Magnetic moments of Gd2Ru4In17 (I-42m)

The starting structure is that of Mg17Ce2Ru4 (I-42m), with Ce replaced by Gd, and Mg replaced by In.

VASP relaxed the atoms and the lattice in PBE+U, with PBE PAW potentials (Ru_pv, In_d, Gd), a 520 eV cutoff, Gaussian smearing of 0.1 eV, U = 6 eV on Gd f and 4×4×4 k-points along the computed cell's own vectors. The spins are collinear and spin–orbit coupling is left out, so no moment has an orbital part. An atom's moment is the part within a sphere round it, so the atoms' moments needn't add up to the cell's. In a test, a search of spin orders like the one below ended with antiparallel spins for three in four known antiferromagnets, and with parallel ones for seven in eight ferromagnets.

Computing times, on virtual CPUs of a shared server
Method | k-points | Work | Runs | Total CPU time
PBE+U (VASP) | 4×4×4 | 1 cell of 23 atoms, relaxed | 6 | 21 h
A total includes any relaxation, mostly from another method's geometry, and further runs for band edges, spin states, other properties or references, whose cells and meshes can differ.

A machine-learned potential finds that the relaxed structure, once disturbed, distorts and gains about 54 meV per atom or more. The atoms moved far, or the cell changed much in shape, as it relaxed. So its bonds may not be those of the starting structure. The PBE+U formation energy is against the pure elements, each relaxed by the same method, and has no fitted corrections. In a test on known compounds, such values lay typically 0.05 eV per atom from measured enthalpies, and over 0.18 in one case of ten. It doesn't show whether the crystal is stable against other compounds.

The crystal is tetragonal (I-42m). Its 23-atom cell in extended XYZ format, in Å:
23
Lattice="-5.1491 5.1491 5.2926 5.1491 -5.1491 5.2926 5.1491 5.1491 -5.2926" pbc="T T T"
Ru 3.07 3.07 -1.724
Ru 2.079 2.079 3.568
Ru 2.079 -2.079 7.017
Ru -2.079 2.079 7.017
In 0 0 0
In 0 2.477 5.293
In 5.149 2.672 0
In 2.672 5.149 0
In 2.477 0 5.293
In 2.137 2.137 0.719
In 3.012 3.012 6.011
In 3.012 -3.012 4.574
In -3.012 3.012 4.574
In 5.507 -2.003 3.114
In 4.791 2.003 3.114
In -0.358 3.147 2.178
In 0.358 7.152 2.178
In 7.152 0.358 2.178
In 3.147 -0.358 2.178
In -2.003 5.507 3.114
In 2.003 4.791 3.114
Gd 0 0 7.529
Gd 0 0 3.056

Spin moments in μB, in the same order of atoms:
PBE+U: 0.06 0.06 −0.06 −0.06 0.00 0.00 0.00 0.00 0.00 0.00 0.00 0.00 0.00 0.00 0.00 0.00 0.00 0.00 0.00 0.00 0.00 6.96 −6.96

Net spin moment of the 23-atom cell: PBE+U gives 0.00 μB
Formation energy: PBE+U gives −0.024 eV/atom
Volume: PBE+U gives 24.40 Å³ per atom

In PBE+U the state given has antiparallel spins that cancel, and no gap or one of under 0.1 eV. Its spins started with sizes of 7 μB on Gd. The crystal was first relaxed from a start with parallel spins, and one other pattern of signs was then tried at that geometry. That lay 5 meV per atom of Gd below the first state, so it was relaxed in its turn and is the one given. The first had parallel spins, with a net moment of 14.43 μB for this cell. So small a difference leaves the true order open. The relaxation kept the symmetry of the atoms and their starting spins. Any distortions of under 0.02 Å were then averaged out.